Relaxed structures: H5As3O10

In H5As3O10, a fraction x of the As atoms was replaced by P. Every composition used one cell of 18 atoms with 3 of these sites, and the atoms and the lattice relaxed.

H5As3O10 (P-1), relaxed in LDA (CP2K):
{"group": "P-1", "cell": {"a": 4.652, "b": 5.603, "c": 7.081, "alpha": 101.76, "beta": 94.27, "gamma": 105.33}, "sites": [["As", "1h", 0.5, 0.5, 0.5], ["As", "2i", 0.1041, 0.7623, 0.7688], ["H", "1c", 0, 0.5, 0], ["H", "2i", 0.2292, 0.1816, 0.9132], ["H", "2i", 0.4608, 0.7981, 0.3203], ["O", "2i", 0.0324, 0.3024, 0.0257], ["O", "2i", 0.1681, 0.2163, 0.3968], ["O", "2i", 0.3225, 0.5617, 0.7271], ["O", "2i", 0.3238, 0.6962, 0.3991], ["O", "2i", 0.3417, 0.068, 0.8283]]}

H5As2PO10 (P-1), relaxed in rev-vdW-DF2 (VASP):
{"group": "P-1", "cell": {"a": 4.579, "b": 5.659, "c": 7.216, "alpha": 102.48, "beta": 94.12, "gamma": 104.28}, "sites": [["As", "2i", 0.0976, 0.7498, 0.761], ["H", "1c", 0, 0.5, 0], ["H", "2i", 0.235, 0.1686, 0.9005], ["H", "2i", 0.457, 0.793, 0.3392], ["O", "2i", 0.029, 0.3047, 0.0306], ["O", "2i", 0.1937, 0.2359, 0.4002], ["O", "2i", 0.3275, 0.55, 0.709], ["O", "2i", 0.3284, 0.6838, 0.4108], ["O", "2i", 0.3381, 0.0551, 0.8137], ["P", "1h", 0.5, 0.5, 0.5]]}

H5AsP2O10 (P-1), relaxed in rev-vdW-DF2 (VASP):
{"group": "P-1", "cell": {"a": 4.583, "b": 5.599, "c": 7.058, "alpha": 98.95, "beta": 98.33, "gamma": 98.25}, "sites": [["As", "1h", 0.5, 0.5, 0.5], ["H", "1c", 0, 0.5, 0], ["H", "2i", 0.1819, 0.1451, 0.8984], ["H", "2i", 0.4798, 0.8183, 0.3293], ["O", "2i", 0.0078, 0.2991, 0.0395], ["O", "2i", 0.1659, 0.2518, 0.394], ["O", "2i", 0.2765, 0.0254, 0.812], ["O", "2i", 0.3176, 0.5783, 0.7231], ["O", "2i", 0.3285, 0.7171, 0.3846], ["P", "2i", 0.099, 0.7552, 0.7717]]}

H5AsP2O10 (P-1), relaxed in LDA (CP2K):
{"group": "P-1", "cell": {"a": 4.521, "b": 5.513, "c": 6.902, "alpha": 98.84, "beta": 97.05, "gamma": 99.88}, "sites": [["As", "1h", 0.5, 0.5, 0.5], ["H", "1c", 0, 0.5, 0], ["H", "2i", 0.1828, 0.156, 0.909], ["H", "2i", 0.4901, 0.8169, 0.3218], ["O", "2i", 0.0214, 0.2987, 0.0389], ["O", "2i", 0.1624, 0.2433, 0.3965], ["O", "2i", 0.2825, 0.0344, 0.8157], ["O", "2i", 0.3124, 0.5795, 0.7259], ["O", "2i", 0.3336, 0.7129, 0.3824], ["P", "2i", 0.098, 0.761, 0.7703]]}

H5P3O10 (P-1), relaxed in rev-vdW-DF2 (VASP):
{"group": "P-1", "cell": {"a": 4.432, "b": 5.571, "c": 6.953, "alpha": 100.05, "beta": 97.77, "gamma": 98.5}, "sites": [["H", "1c", 0, 0.5, 0], ["H", "2i", 0.181, 0.1435, 0.8934], ["H", "2i", 0.4786, 0.8092, 0.3392], ["O", "2i", 0.002, 0.2983, 0.039], ["O", "2i", 0.1857, 0.2632, 0.3972], ["O", "2i", 0.277, 0.0231, 0.8022], ["O", "2i", 0.321, 0.5718, 0.7104], ["O", "2i", 0.3325, 0.697, 0.3932], ["P", "1h", 0.5, 0.5, 0.5], ["P", "2i", 0.0967, 0.7499, 0.765]]}

H5P3O10 (P-1), relaxed in LDA (CP2K):
{"group": "P-1", "cell": {"a": 4.378, "b": 5.493, "c": 6.814, "alpha": 100.15, "beta": 96.24, "gamma": 100.19}, "sites": [["H", "1c", 0, 0.5, 0], ["H", "2i", 0.1826, 0.1537, 0.9038], ["H", "2i", 0.4896, 0.8105, 0.3336], ["O", "2i", 0.0155, 0.2978, 0.0379], ["O", "2i", 0.1825, 0.2563, 0.3983], ["O", "2i", 0.2842, 0.0309, 0.806], ["O", "2i", 0.3153, 0.5717, 0.7126], ["O", "2i", 0.3388, 0.6946, 0.3926], ["P", "1h", 0.5, 0.5, 0.5], ["P", "2i", 0.0958, 0.7549, 0.764]]}
